Relaxed structures: MgLa3O

In MgLa3O, every La atom was replaced by Y or Lu. Each began in the structure of MgLa3O, and the atoms and the lattice relaxed within its symmetry.

MgLa3O (Pm-3m), relaxed in PBEsol (VASP):
{"group": "Pm-3m", "cell": {"a": 5.044}, "sites": [["La", "3c", 0, 0.5, 0.5], ["Mg", "1a", 0, 0, 0], ["O", "1b", 0.5, 0.5, 0.5]]}

MgLa3O (Pm-3m), relaxed in SCAN+rVV10 (VASP):
{"group": "Pm-3m", "cell": {"a": 5.092}, "sites": [["La", "3c", 0, 0.5, 0.5], ["Mg", "1a", 0, 0, 0], ["O", "1b", 0.5, 0.5, 0.5]]}

MgY3O (Pm-3m), relaxed in PBEsol (VASP):
{"group": "Pm-3m", "cell": {"a": 4.778}, "sites": [["Mg", "1a", 0, 0, 0], ["O", "1b", 0.5, 0.5, 0.5], ["Y", "3c", 0, 0.5, 0.5]]}

MgY3O (Pm-3m), relaxed in LDA (GPAW):
{"group": "Pm-3m", "cell": {"a": 4.716}, "sites": [["Mg", "1a", 0, 0, 0], ["O", "1b", 0.5, 0.5, 0.5], ["Y", "3c", 0, 0.5, 0.5]]}

MgY3O (Pm-3m), relaxed in SCAN+rVV10 (VASP):
{"group": "Pm-3m", "cell": {"a": 4.813}, "sites": [["Mg", "1a", 0, 0, 0], ["O", "1b", 0.5, 0.5, 0.5], ["Y", "3c", 0, 0.5, 0.5]]}

MgLu3O (Pm-3m), relaxed in PBEsol (VASP):
{"group": "Pm-3m", "cell": {"a": 4.653}, "sites": [["Lu", "3c", 0, 0.5, 0.5], ["Mg", "1a", 0, 0, 0], ["O", "1b", 0.5, 0.5, 0.5]]}

MgLu3O (Pm-3m), relaxed in LDA (GPAW):
{"group": "Pm-3m", "cell": {"a": 4.589}, "sites": [["Lu", "3c", 0, 0.5, 0.5], ["Mg", "1a", 0, 0, 0], ["O", "1b", 0.5, 0.5, 0.5]]}

MgLu3O (Pm-3m), relaxed in SCAN+rVV10 (VASP):
{"group": "Pm-3m", "cell": {"a": 4.632}, "sites": [["Lu", "3c", 0, 0.5, 0.5], ["Mg", "1a", 0, 0, 0], ["O", "1b", 0.5, 0.5, 0.5]]}

MgY3O (Pm-3m), held on the lattice of MgLa3O, relaxed in PBEsol (VASP):
{"group": "Pm-3m", "cell": {"a": 5.044}, "sites": [["Mg", "1a", 0, 0, 0], ["O", "1b", 0.5, 0.5, 0.5], ["Y", "3c", 0, 0.5, 0.5]]}

MgY3O (Pm-3m), held on the lattice of MgLa3O, relaxed in LDA (GPAW):
{"group": "Pm-3m", "cell": {"a": 4.999}, "sites": [["Mg", "1a", 0, 0, 0], ["O", "1b", 0.5, 0.5, 0.5], ["Y", "3c", 0, 0.5, 0.5]]}

MgY3O (Pm-3m), held on the lattice of MgLa3O, relaxed in r2SCAN (VASP):
{"group": "Pm-3m", "cell": {"a": 5.12}, "sites": [["Mg", "1a", 0, 0, 0], ["O", "1b", 0.5, 0.5, 0.5], ["Y", "3c", 0, 0.5, 0.5]]}

MgY3O (Pm-3m), held on the lattice of MgLa3O, relaxed in SCAN+rVV10 (VASP):
{"group": "Pm-3m", "cell": {"a": 5.092}, "sites": [["Mg", "1a", 0, 0, 0], ["O", "1b", 0.5, 0.5, 0.5], ["Y", "3c", 0, 0.5, 0.5]]}
